Crystal record: Sc2CF2 (R-3m)

The starting structure is a calculated one from the Alexandria database (agm005811297).

VASP relaxed the cell in HSE06+D3, with PBE PAW potentials (C, F, Sc_sv), a 520 eV cutoff, Gaussian smearing of 0.02 eV, 25% exact exchange screened at 0.2 1/Å, and energies, forces and stresses corrected to twice the k-points along each axis by r2SCAN's change. That geometry also served for mBJ (VASP). A copy was also relaxed with r2SCAN+D3(BJ) (our DFT code) and the machine-learned potential PET-MAD-S 1.6+D3(BJ).

Computing times, on virtual CPUs of a shared AMD EPYC server
Method | k-points | One run
HSE06+D3 (VASP) | 4×4×4 | not given
r2SCAN+D3(BJ) (our DFT code) | 9×9×9 | 24 s on 1 CPU
mBJ (VASP) | 9×9×9 | not given
mTASK (VASP) | 9×9×9 | not given
HISS (our DFT code) | 5×5×5 | 28 s on 1 CPU
PET-MAD-S 1.6+D3(BJ) | n/a | under 1 s on 1 CPU
One run is the wall time to compute the 5-atom cell from scratch, at fixed geometry with those k-points, plus any analysis of its bands, orbitals and charges, which differs between methods. Semilocal runs correct the energies, forces and stresses of HSE06+D3 (VASP) for a coarse k-mesh, and a single run's time leaves them out.

The formation energy's elemental references include diamond-cubic C. HSE06+D3 (VASP): In tests on layered crystals, this functional mostly had a layer's own lattice within 1%, but put the layers 2 to 3% too far apart. The HSE06+D3 k-mesh is coarse, which can put its gap about 0.1 eV off.

The crystal is trigonal (R-3m). Its primitive cell in extended XYZ format, in Å:
5
Lattice="1.631 -2.8251 0 3.2621 0 0 -3.2622 1.8834 7.1984" pbc="T T T"
C 0 0 0
F 1.631 -0.942 2.388
F 0 0 4.811
Sc -1.631 0.942 5.942
Sc 3.262 -1.883 1.257

Sc has 3 C at 2.26 and 3 F at 2.20 Å.

At 0 K, HSE06+D3 finds no imaginary vibration at the zone centre.

Band gap (eV): HSE06+D3 gives 1.91, r2SCAN+D3(BJ) gives 1.23, mBJ gives 2.09
Formation energy (eV/atom): r2SCAN+D3(BJ) gives −2.733, PET-MAD-S 1.6+D3(BJ) gives −2.737
Volume per atom (Å³): HSE06+D3 gives 13.27, r2SCAN+D3(BJ) gives 12.96, PET-MAD-S 1.6+D3(BJ) gives 12.89
Bulk modulus (GPa): PET-MAD-S 1.6+D3(BJ) gives 67
Harmonic-mean electron mass (m_e): r2SCAN+D3(BJ) gives 0.677
Shear modulus (GPa): PET-MAD-S 1.6+D3(BJ) gives 38

In HSE06+D3 the gap is indirect; the valence edge is mainly Sc d and C p; the conduction edge is mainly Sc d.